Relaxed structures: CaIn2O4

In CaIn2O4, every In atom was replaced by P, As or Sb. Each began in the structure of CaIn2O4, and the atoms and the lattice relaxed within its symmetry.

CaIn2O4 (I4/mmm), relaxed in r2SCAN (VASP):
{"group": "I4/mmm", "cell": {"a": 3.175, "c": 18.172}, "sites": [["Ca", "2b", 0, 0, 0.5], ["In", "4e", 0, 0, 0.1764], ["O", "4e", 0, 0, 0.0673], ["O", "4e", 0, 0, 0.2985]]}

CaIn2O4 (I4/mmm), relaxed in PBEsol (VASP):
{"group": "I4/mmm", "cell": {"a": 3.171, "c": 18.082}, "sites": [["Ca", "2b", 0, 0, 0.5], ["In", "4e", 0, 0, 0.1762], ["O", "4e", 0, 0, 0.0664], ["O", "4e", 0, 0, 0.2985]]}

CaIn2O4 (I4/mmm), relaxed in SCAN (VASP):
{"group": "I4/mmm", "cell": {"a": 3.165, "c": 18.144}, "sites": [["Ca", "2a", 0, 0, 0], ["In", "4e", 0, 0, 0.3238], ["O", "4e", 0, 0, 0.2016], ["O", "4e", 0, 0, 0.433]]}

CaP2O4 (I4/mmm), unstable to distortion according to a learned potential, relaxed in PBEsol (VASP) (doubtful: two programs disagree under PBEsol):
{"group": "I4/mmm", "cell": {"a": 3.01, "c": 18.134}, "sites": [["Ca", "2b", 0, 0, 0.5], ["O", "4e", 0, 0, 0.0654], ["O", "4e", 0, 0, 0.35], ["P", "4e", 0, 0, 0.153]]}

CaP2O4 (I4/mmm), unstable to distortion according to a learned potential, relaxed in SCAN (VASP):
{"group": "I4/mmm", "cell": {"a": 3.026, "c": 17.736}, "sites": [["Ca", "2b", 0, 0, 0.5], ["O", "4e", 0, 0, 0.0674], ["O", "4e", 0, 0, 0.3489], ["P", "4e", 0, 0, 0.1559]]}

CaAs2O4 (I4/mmm), unstable to distortion according to a learned potential, relaxed in PBEsol (VASP):
{"group": "I4/mmm", "cell": {"a": 3.097, "c": 18.679}, "sites": [["As", "4e", 0, 0, 0.1567], ["Ca", "2b", 0, 0, 0.5], ["O", "4e", 0, 0, 0.0629], ["O", "4e", 0, 0, 0.3463]]}

CaAs2O4 (I4/mmm), unstable to distortion according to a learned potential, relaxed in SCAN (VASP):
{"group": "I4/mmm", "cell": {"a": 3.102, "c": 18.673}, "sites": [["As", "4e", 0, 0, 0.1562], ["Ca", "2b", 0, 0, 0.5], ["O", "4e", 0, 0, 0.0633], ["O", "4e", 0, 0, 0.3482]]}

CaSb2O4 (I4/mmm), unstable to distortion according to a learned potential, relaxed in PBEsol (VASP):
{"group": "I4/mmm", "cell": {"a": 3.243, "c": 19.751}, "sites": [["Ca", "2a", 0, 0, 0], ["O", "4e", 0, 0, 0.1462], ["O", "4e", 0, 0, 0.4407], ["Sb", "4e", 0, 0, 0.3433]]}

CaSb2O4 (I4/mmm), unstable to distortion according to a learned potential, relaxed in SCAN (VASP):
{"group": "I4/mmm", "cell": {"a": 3.242, "c": 19.903}, "sites": [["Ca", "2a", 0, 0, 0], ["O", "4e", 0, 0, 0.1438], ["O", "4e", 0, 0, 0.4406], ["Sb", "4e", 0, 0, 0.3447]]}

CaSb2O4 (I4/mmm), held on the lattice of CaIn2O4, relaxed in r2SCAN (VASP):
{"group": "I4/mmm", "cell": {"a": 3.175, "c": 18.172}, "sites": [["Ca", "2a", 0, 0, 0], ["O", "4e", 0, 0, 0.1494], ["O", "4e", 0, 0, 0.4376], ["Sb", "4e", 0, 0, 0.3339]]}

CaSb2O4 (I4/mmm), held on the lattice of CaIn2O4, relaxed in PBEsol (VASP):
{"group": "I4/mmm", "cell": {"a": 3.171, "c": 18.082}, "sites": [["Ca", "2a", 0, 0, 0], ["O", "4e", 0, 0, 0.1502], ["O", "4e", 0, 0, 0.4379], ["Sb", "4e", 0, 0, 0.3328]]}

CaSb2O4 (I4/mmm), held on the lattice of CaIn2O4, relaxed in SCAN (VASP):
{"group": "I4/mmm", "cell": {"a": 3.165, "c": 18.145}, "sites": [["Ca", "2a", 0, 0, 0], ["O", "4e", 0, 0, 0.1493], ["O", "4e", 0, 0, 0.4377], ["Sb", "4e", 0, 0, 0.3338]]}
